Relaxed structures: ZrS

In ZrS, one Zr atom in 16 was replaced by Sc, Pb or Bi. All runs used one cell of 32 atoms, in which the atoms and the lattice relaxed.

ZrS (P4/nmm), relaxed in OFR2 (VASP):
{"group": "P4/nmm", "origin": 2, "cell": {"a": 3.577, "c": 5.501}, "sites": [["S", "2c", 0.25, 0.25, 0.3026], ["Zr", "2c", 0.25, 0.25, 0.8136]]}

ZrS (P4/nmm), relaxed in r2SCAN+SOC (our DFT code):
{"group": "P4/nmm", "origin": 2, "cell": {"a": 3.6, "c": 5.554}, "sites": [["S", "2c", 0.25, 0.25, 0.2983], ["Zr", "2c", 0.25, 0.25, 0.8141]]}

Sc substituting for Zr in ZrS (P4/nmm), 1 in 16, relaxed in r2SCAN (our DFT code):
{"group": "I4mm", "cell": {"a": 10.192, "c": 11.085}, "sites": [["S", "2a", 0, 0, 0.014], ["S", "2a", 0, 0, 0.5206], ["S", "4b", 0, 0.5, 0.0272], ["S", "8c", 0.2499, 0.2499, 0.0238], ["S", "8d", 0, 0.2492, 0.7284], ["S", "8d", 0, 0.2492, 0.2257], ["Sc", "2a", 0, 0, 0.7745], ["Zr", "2a", 0, 0, 0.2816], ["Zr", "4b", 0, 0.5, 0.2819], ["Zr", "8c", 0.2495, 0.2495, 0.2825], ["Zr", "8d", 0, 0.2502, 0.469], ["Zr", "8d", 0, 0.2542, 0.9684]]}

Sc substituting for Zr in ZrS (P4/nmm), 1 in 16, relaxed in PBEsol (our DFT code):
{"group": "I4mm", "cell": {"a": 10.105, "c": 10.829}, "sites": [["S", "2a", 0, 0, 0.0184], ["S", "2a", 0, 0, 0.5206], ["S", "4b", 0, 0.5, 0.0256], ["S", "8c", 0.2499, 0.2499, 0.0243], ["S", "8d", 0, 0.2493, 0.7275], ["S", "8d", 0, 0.2497, 0.226], ["Sc", "2a", 0, 0, 0.7745], ["Zr", "2a", 0, 0, 0.2786], ["Zr", "4b", 0, 0.5, 0.2792], ["Zr", "8c", 0.2497, 0.2497, 0.2801], ["Zr", "8d", 0, 0.25, 0.4711], ["Zr", "8d", 0, 0.2521, 0.9704]]}

Sc substituting for Zr in ZrS (P4/nmm), 1 in 16, relaxed in OFR2 (VASP):
{"group": "I4mm", "cell": {"a": 10.126, "c": 10.989}, "sites": [["S", "2a", 0, 0, 0.0185], ["S", "2a", 0, 0, 0.5223], ["S", "4b", 0, 0.5, 0.0288], ["S", "8c", 0.25, 0.25, 0.0261], ["S", "8d", 0, 0.2491, 0.726], ["S", "8d", 0, 0.2495, 0.2237], ["Sc", "2a", 0, 0, 0.7761], ["Zr", "2a", 0, 0, 0.2808], ["Zr", "4b", 0, 0.5, 0.2815], ["Zr", "8c", 0.2495, 0.2495, 0.2822], ["Zr", "8d", 0, 0.2503, 0.469], ["Zr", "8d", 0, 0.2533, 0.9684]]}

Sc substituting for Zr in ZrS (P4/nmm), 1 in 16, relaxed in r2SCAN+SOC (our DFT code):
{"group": "I4mm", "cell": {"a": 10.192, "c": 11.088}, "sites": [["S", "2a", 0, 0, 0.0141], ["S", "2a", 0, 0, 0.5207], ["S", "4b", 0, 0.5, 0.0273], ["S", "8c", 0.2499, 0.2499, 0.024], ["S", "8d", 0, 0.2492, 0.2257], ["S", "8d", 0, 0.2492, 0.7284], ["Sc", "2a", 0, 0, 0.7744], ["Zr", "2a", 0, 0, 0.2815], ["Zr", "4b", 0, 0.5, 0.2819], ["Zr", "8c", 0.2495, 0.2495, 0.2824], ["Zr", "8d", 0, 0.2503, 0.4689], ["Zr", "8d", 0, 0.2542, 0.9684]]}

Sc substituting for Zr in ZrS (P4/nmm), 1 in 16, relaxed in HSE06 (our DFT code):
{"group": "I4mm", "cell": {"a": 10.131, "c": 11.019}, "sites": [["S", "2a", 0, 0, 0.0159], ["S", "2a", 0, 0, 0.5208], ["S", "4b", 0, 0.5, 0.0274], ["S", "8c", 0.2499, 0.2499, 0.0242], ["S", "8d", 0, 0.2494, 0.2255], ["S", "8d", 0, 0.2495, 0.728], ["Sc", "2a", 0, 0, 0.7749], ["Zr", "2a", 0, 0, 0.2813], ["Zr", "4b", 0, 0.5, 0.2823], ["Zr", "8c", 0.2492, 0.2492, 0.2826], ["Zr", "8d", 0, 0.2501, 0.4685], ["Zr", "8d", 0, 0.2544, 0.9681]]}

Pb substituting for Zr in ZrS (P4/nmm), 1 in 16, relaxed in r2SCAN (our DFT code):
{"group": "I4mm", "cell": {"a": 10.244, "c": 11.285}, "sites": [["Pb", "2a", 0, 0, 0.7855], ["S", "2a", 0, 0, 0.0458], ["S", "2a", 0, 0, 0.513], ["S", "4b", 0, 0.5, 0.0175], ["S", "8c", 0.2492, 0.2492, 0.0212], ["S", "8d", 0, 0.2509, 0.2305], ["S", "8d", 0, 0.2647, 0.722], ["Zr", "2a", 0, 0, 0.2815], ["Zr", "4b", 0, 0.5, 0.2848], ["Zr", "8c", 0.2491, 0.2491, 0.7834], ["Zr", "8d", 0, 0.2466, 0.47], ["Zr", "8d", 0, 0.2487, 0.9652]]}

Pb substituting for Zr in ZrS (P4/nmm), 1 in 16, relaxed in PBEsol (our DFT code):
{"group": "I4mm", "cell": {"a": 10.154, "c": 11.007}, "sites": [["Pb", "2a", 0, 0, 0.7871], ["S", "2a", 0, 0, 0.0466], ["S", "2a", 0, 0, 0.5157], ["S", "4b", 0, 0.5, 0.0199], ["S", "8c", 0.2493, 0.2493, 0.0216], ["S", "8d", 0, 0.2506, 0.2278], ["S", "8d", 0, 0.2634, 0.7216], ["Zr", "2a", 0, 0, 0.2814], ["Zr", "4b", 0, 0.5, 0.2826], ["Zr", "8c", 0.2495, 0.2495, 0.2805], ["Zr", "8d", 0, 0.2472, 0.4715], ["Zr", "8d", 0, 0.2487, 0.968]]}

Pb substituting for Zr in ZrS (P4/nmm), 1 in 16, relaxed in OFR2 (VASP):
{"group": "I4mm", "cell": {"a": 10.178, "c": 11.157}, "sites": [["Pb", "2a", 0, 0, 0.7868], ["S", "2a", 0, 0, 0.0469], ["S", "2a", 0, 0, 0.5162], ["S", "4b", 0, 0.5, 0.0198], ["S", "8c", 0.2493, 0.2493, 0.024], ["S", "8d", 0, 0.2507, 0.227], ["S", "8d", 0, 0.2643, 0.7202], ["Zr", "2a", 0, 0, 0.2823], ["Zr", "4b", 0, 0.5, 0.2843], ["Zr", "8c", 0.2494, 0.2494, 0.7827], ["Zr", "8d", 0, 0.2467, 0.4699], ["Zr", "8d", 0, 0.2486, 0.9662]]}

Pb substituting for Zr in ZrS (P4/nmm), 1 in 16, relaxed in r2SCAN+SOC (our DFT code):
{"group": "I4mm", "cell": {"a": 10.245, "c": 11.288}, "sites": [["Pb", "2a", 0, 0, 0.7884], ["S", "2a", 0, 0, 0.0474], ["S", "2a", 0, 0, 0.5141], ["S", "4b", 0, 0.5, 0.0167], ["S", "8c", 0.249, 0.249, 0.0209], ["S", "8d", 0, 0.2509, 0.2309], ["S", "8d", 0, 0.2653, 0.7216], ["Zr", "2a", 0, 0, 0.2821], ["Zr", "4b", 0, 0.5, 0.2846], ["Zr", "8c", 0.2491, 0.2491, 0.783], ["Zr", "8d", 0, 0.2463, 0.4702], ["Zr", "8d", 0, 0.2478, 0.9647]]}

Pb substituting for Zr in ZrS (P4/nmm), 1 in 16, relaxed in HSE06 (our DFT code):
{"group": "I4mm", "cell": {"a": 10.185, "c": 11.225}, "sites": [["Pb", "2a", 0, 0, 0.7847], ["S", "2a", 0, 0, 0.0461], ["S", "2a", 0, 0, 0.5129], ["S", "4b", 0, 0.5, 0.0183], ["S", "8c", 0.249, 0.249, 0.0214], ["S", "8d", 0, 0.2506, 0.2307], ["S", "8d", 0, 0.265, 0.7215], ["Zr", "2a", 0, 0, 0.2824], ["Zr", "4b", 0, 0.5, 0.2853], ["Zr", "8c", 0.2484, 0.2484, 0.7837], ["Zr", "8d", 0, 0.2453, 0.4702], ["Zr", "8d", 0, 0.2494, 0.9642]]}

Bi substituting for Zr in ZrS (P4/nmm), 1 in 16, relaxed in r2SCAN (our DFT code):
{"group": "I4mm", "cell": {"a": 10.234, "c": 11.377}, "sites": [["Bi", "2a", 0, 0, 0.795], ["S", "2a", 0, 0, 0.0547], ["S", "2a", 0, 0, 0.5133], ["S", "4b", 0, 0.5, 0.0131], ["S", "8c", 0.2487, 0.2487, 0.0201], ["S", "8d", 0, 0.2516, 0.2328], ["S", "8d", 0, 0.2666, 0.7203], ["Zr", "2a", 0, 0, 0.2828], ["Zr", "4b", 0, 0.5, 0.2852], ["Zr", "8c", 0.2496, 0.2496, 0.283], ["Zr", "8d", 0, 0.2406, 0.9641], ["Zr", "8d", 0, 0.2467, 0.4691]]}

Bi substituting for Zr in ZrS (P4/nmm), 1 in 16, relaxed in PBEsol (our DFT code):
{"group": "I4mm", "cell": {"a": 10.145, "c": 11.06}, "sites": [["Bi", "2a", 0, 0, 0.7955], ["S", "2a", 0, 0, 0.0538], ["S", "2a", 0, 0, 0.5175], ["S", "4b", 0, 0.5, 0.0167], ["S", "8c", 0.2491, 0.2491, 0.021], ["S", "8d", 0, 0.2513, 0.2284], ["S", "8d", 0, 0.2642, 0.7201], ["Zr", "2a", 0, 0, 0.2833], ["Zr", "4b", 0, 0.5, 0.2827], ["Zr", "8c", 0.2486, 0.2486, 0.2799], ["Zr", "8d", 0, 0.2426, 0.9677], ["Zr", "8d", 0, 0.2462, 0.4706]]}

Bi substituting for Zr in ZrS (P4/nmm), 1 in 16, relaxed in OFR2 (VASP):
{"group": "I4mm", "cell": {"a": 10.163, "c": 11.233}, "sites": [["Bi", "2a", 0, 0, 0.7956], ["S", "2a", 0, 0, 0.0551], ["S", "2a", 0, 0, 0.5172], ["S", "4b", 0, 0.5, 0.0161], ["S", "8c", 0.2491, 0.2491, 0.0235], ["S", "8d", 0, 0.2515, 0.2279], ["S", "8d", 0, 0.2654, 0.7182], ["Zr", "2a", 0, 0, 0.2837], ["Zr", "4b", 0, 0.5, 0.2844], ["Zr", "8c", 0.2496, 0.2496, 0.2824], ["Zr", "8d", 0, 0.242, 0.9661], ["Zr", "8d", 0, 0.2469, 0.4687]]}

Bi substituting for Zr in ZrS (P4/nmm), 1 in 16, relaxed in r2SCAN+SOC (our DFT code):
{"group": "I4mm", "cell": {"a": 10.238, "c": 11.379}, "sites": [["Bi", "2a", 0, 0, 0.7964], ["S", "2a", 0, 0, 0.055], ["S", "2a", 0, 0, 0.5138], ["S", "4b", 0, 0.5, 0.0134], ["S", "8c", 0.2485, 0.2485, 0.02], ["S", "8d", 0, 0.2514, 0.2331], ["S", "8d", 0, 0.2672, 0.72], ["Zr", "2a", 0, 0, 0.2833], ["Zr", "4b", 0, 0.5, 0.2851], ["Zr", "8c", 0.2497, 0.2497, 0.2828], ["Zr", "8d", 0, 0.2417, 0.9633], ["Zr", "8d", 0, 0.2469, 0.4694]]}

Bi substituting for Zr in ZrS (P4/nmm), 1 in 16, relaxed in HSE06 (our DFT code):
{"group": "I4mm", "cell": {"a": 10.168, "c": 11.352}, "sites": [["Bi", "2a", 0, 0, 0.7936], ["S", "2a", 0, 0, 0.0551], ["S", "2a", 0, 0, 0.5123], ["S", "4b", 0, 0.5, 0.0137], ["S", "8c", 0.2484, 0.2484, 0.0194], ["S", "8d", 0, 0.2514, 0.2344], ["S", "8d", 0, 0.2669, 0.7197], ["Zr", "2a", 0, 0, 0.283], ["Zr", "4b", 0, 0.5, 0.286], ["Zr", "8c", 0.25, 0.25, 0.7838], ["Zr", "8d", 0, 0.2406, 0.9627], ["Zr", "8d", 0, 0.2465, 0.4691]]}
